Relaxed structures: TlPbI2Br

The crystal structure of TlPbI2Br was changed from Pmmm to P4/mmm or P21/m. The composition was held, and the atoms and the lattice relaxed within each structure's symmetry.

TlPbI2Br (Pmmm), unstable to distortion according to a learned potential, relaxed in PBEsol (ABINIT):
{"group": "Pmmm", "cell": {"a": 4.306, "b": 5.698, "c": 8.334}, "sites": [["Br", "1f", 0.5, 0.5, 0], ["I", "2q", 0, 0, 0.2847], ["Pb", "1b", 0.5, 0, 0], ["Tl", "1h", 0.5, 0.5, 0.5]]}

TlPbI2Br (P4/mmm), unstable to distortion according to a learned potential, relaxed in PBEsol (ABINIT):
{"group": "P4/mmm", "cell": {"a": 6.228, "c": 5.771}, "sites": [["Br", "1b", 0, 0, 0.5], ["I", "2f", 0, 0.5, 0], ["Pb", "1a", 0, 0, 0], ["Tl", "1d", 0.5, 0.5, 0.5]]}
